Cu2AlBC2 (P-6m2)

This crystal was built from Li2GaBC2 (P-6m2; itself made from LiBC by substitution) by replacing Li by Na, then replacing Ga by Al, then replacing Na by Cu.

PBEsol: plane-wave DFT (Quantum ESPRESSO), gave the structure
MACE-MPA-0: machine-learned potential, relaxed for itself

Computing times, on virtual CPUs of a shared server
Method | k-points | One run
PBEsol (Quantum ESPRESSO) | 16×16×5 | 99 s on 2 CPUs
MACE-MPA-0 | n/a | under 1 s on 1 CPU
One run is the wall time to compute the 6-atom cell from scratch, at fixed geometry with those k-points, plus any analysis of its bands, orbitals and charges, which differs between methods.

A machine-learned potential finds that this structure, once disturbed, distorts and gains at least 460 meV per atom. The formation energy's elemental references include diamond-cubic C.

The crystal is hexagonal (P-6m2). Its primitive cell in POSCAR format:
Cu2AlBC2
1.0
3.1008 0 0
-1.5504 2.6854 0
0 0 7.1358
Cu B C Al
2 1 2 1
Direct
0.6667 0.3333 0.7728
0.6667 0.3333 0.2272
0 0 0
0 0 0.5
0.3333 0.6667 0
0.3333 0.6667 0.5

Method | Band gap (eV) | Formation energy (eV/atom) | Volume per atom (Å³)
PBEsol | 0.04 | 0.818 | 9.90
MACE-MPA-0 | n/a | 0.799 | 10.46

At 0 K, MACE-MPA-0 finds it unstable, with imaginary vibration at the zone centre (down to 375i cm⁻¹). In PBEsol it is unstable against its elements.